Crystal record: CuSnZn2O4 (Imm2)

CuSnZn2O4 was built from MgSnZn2O4 (Imm2; itself made from SnO by substitution) by replacing Mg by Cu.

VASP relaxed the cell in rev-vdW-DF2, with PBE PAW potentials (O, Cu, Zn, Sn_d), a 520 eV cutoff, Gaussian smearing of 0.1 eV.

Computing times, on virtual CPUs of a shared Intel Xeon server
Method | k-points | One run
rev-vdW-DF2 (VASP) | 9×9×9 | 2.1 min on 6 CPUs
r2SCAN+D3(BJ) (VASP) | 9×9×9 | 6.7 min on 6 CPUs
One run is the wall time to compute the 8-atom cell from scratch, at fixed geometry with those k-points, plus any analysis of its bands, orbitals and charges, which differs between methods.

A machine-learned potential finds that this structure, once disturbed, distorts and gains at least 150 meV per atom. The density of states is a broadened average over interpolated bands, and can be 20% or more from the value at the Fermi level itself.

Method | Formation energy (eV/atom) | Volume per atom (Å³) | Density of states at E_F (states/eV per atom)
rev-vdW-DF2 | −1.052 | 15.80 | 0.22

It has no band gap in rev-vdW-DF2, and the states at the Fermi level are mainly Cu d and O p.

The crystal is orthorhombic (Imm2). Its primitive cell in extended XYZ format, in Å:
8
Lattice="-2.7726 2.7709 4.1121 2.7726 -2.7709 4.1121 2.7726 2.7709 -4.1121" pbc="T T T"
O 1.366 4.119 1.962
O 1.366 1.423 1.962
O 1.406 -1.348 6.074
O 1.406 1.348 6.074
Cu 0 0 5.83
Zn 0 0 1.561
Zn 2.773 0 2.225
Sn 0 2.771 3.097